Relaxed structures: SnSi3

Biaxial strain was applied to SnSi3 in the (001) plane. Positive strain is tensile. The atoms and the rest of the lattice relaxed, so that the only stress is the imposed one.

SnSi3 (P-4m2), -3% biaxial strain in the (001) plane, relaxed in PBE (VASP):
{"group": "P-4m2", "cell": {"a": 3.939, "c": 5.925}, "sites": [["Si", "1b", 0.5, 0.5, 0], ["Si", "2g", 0, 0.5, 0.2244], ["Sn", "1d", 0, 0, 0.5]]}

SnSi3 (P-4m2), -3% biaxial strain in the (001) plane, relaxed in LDA (GPAW):
{"group": "P-4m2", "cell": {"a": 3.88, "c": 5.84}, "sites": [["Si", "1b", 0.5, 0.5, 0], ["Si", "2g", 0, 0.5, 0.2252], ["Sn", "1d", 0, 0, 0.5]]}

SnSi3 (P-4m2), -3% biaxial strain in the (001) plane, relaxed in r2SCAN (VASP):
{"group": "P-4m2", "cell": {"a": 3.911, "c": 5.883}, "sites": [["Si", "1b", 0.5, 0.5, 0], ["Si", "2g", 0, 0.5, 0.2251], ["Sn", "1d", 0, 0, 0.5]]}

SnSi3 (P-4m2), -1.5% biaxial strain in the (001) plane, relaxed in PBE (VASP):
{"group": "P-4m2", "cell": {"a": 4.0, "c": 5.857}, "sites": [["Si", "1b", 0.5, 0.5, 0], ["Si", "2g", 0, 0.5, 0.2246], ["Sn", "1d", 0, 0, 0.5]]}

SnSi3 (P-4m2), -1.5% biaxial strain in the (001) plane, relaxed in LDA (GPAW):
{"group": "P-4m2", "cell": {"a": 3.94, "c": 5.76}, "sites": [["Si", "1b", 0.5, 0.5, 0], ["Si", "2g", 0, 0.5, 0.2258], ["Sn", "1d", 0, 0, 0.5]]}

SnSi3 (P-4m2), -1.5% biaxial strain in the (001) plane, relaxed in r2SCAN (VASP):
{"group": "P-4m2", "cell": {"a": 3.972, "c": 5.818}, "sites": [["Si", "1b", 0.5, 0.5, 0], ["Si", "2g", 0, 0.5, 0.2252], ["Sn", "1d", 0, 0, 0.5]]}

SnSi3 (P-4m2), +1.5% biaxial strain in the (001) plane, relaxed in PBE (VASP):
{"group": "P-4m2", "cell": {"a": 4.121, "c": 5.721}, "sites": [["Si", "1b", 0.5, 0.5, 0], ["Si", "2g", 0, 0.5, 0.2248], ["Sn", "1d", 0, 0, 0.5]]}

SnSi3 (P-4m2), +1.5% biaxial strain in the (001) plane, relaxed in LDA (GPAW):
{"group": "P-4m2", "cell": {"a": 4.06, "c": 5.612}, "sites": [["Si", "1b", 0.5, 0.5, 0], ["Si", "2g", 0, 0.5, 0.2258], ["Sn", "1d", 0, 0, 0.5]]}

SnSi3 (P-4m2), +3% biaxial strain in the (001) plane, relaxed in PBE (VASP):
{"group": "P-4m2", "cell": {"a": 4.182, "c": 5.651}, "sites": [["Si", "1b", 0.5, 0.5, 0], ["Si", "2g", 0, 0.5, 0.2248], ["Sn", "1d", 0, 0, 0.5]]}

SnSi3 (P-4m2), +3% biaxial strain in the (001) plane, relaxed in LDA (GPAW):
{"group": "P-4m2", "cell": {"a": 4.12, "c": 5.534}, "sites": [["Si", "1b", 0.5, 0.5, 0], ["Si", "2g", 0, 0.5, 0.2256], ["Sn", "1d", 0, 0, 0.5]]}

SnSi3 (P-4m2), +3% biaxial strain in the (001) plane, relaxed in r2SCAN (VASP):
{"group": "P-4m2", "cell": {"a": 4.153, "c": 5.615}, "sites": [["Si", "1b", 0.5, 0.5, 0], ["Si", "2g", 0, 0.5, 0.2256], ["Sn", "1d", 0, 0, 0.5]]}

SnSi3 (P-4m2), +3% biaxial strain in the (001) plane, other dimensions held, relaxed in PBE (VASP):
{"group": "P-4m2", "cell": {"a": 4.182, "c": 5.791}, "sites": [["Si", "1b", 0.5, 0.5, 0], ["Si", "2g", 0, 0.5, 0.2254], ["Sn", "1d", 0, 0, 0.5]]}

SnSi3 (P-4m2), +3% biaxial strain in the (001) plane, other dimensions held, relaxed in LDA (GPAW):
{"group": "P-4m2", "cell": {"a": 4.12, "c": 5.687}, "sites": [["Si", "1b", 0.5, 0.5, 0], ["Si", "2g", 0, 0.5, 0.2265], ["Sn", "1d", 0, 0, 0.5]]}

SnSi3 (P-4m2), +3% biaxial strain in the (001) plane, other dimensions held, relaxed in r2SCAN (VASP):
{"group": "P-4m2", "cell": {"a": 4.153, "c": 5.752}, "sites": [["Si", "1b", 0.5, 0.5, 0], ["Si", "2g", 0, 0.5, 0.2261], ["Sn", "1d", 0, 0, 0.5]]}
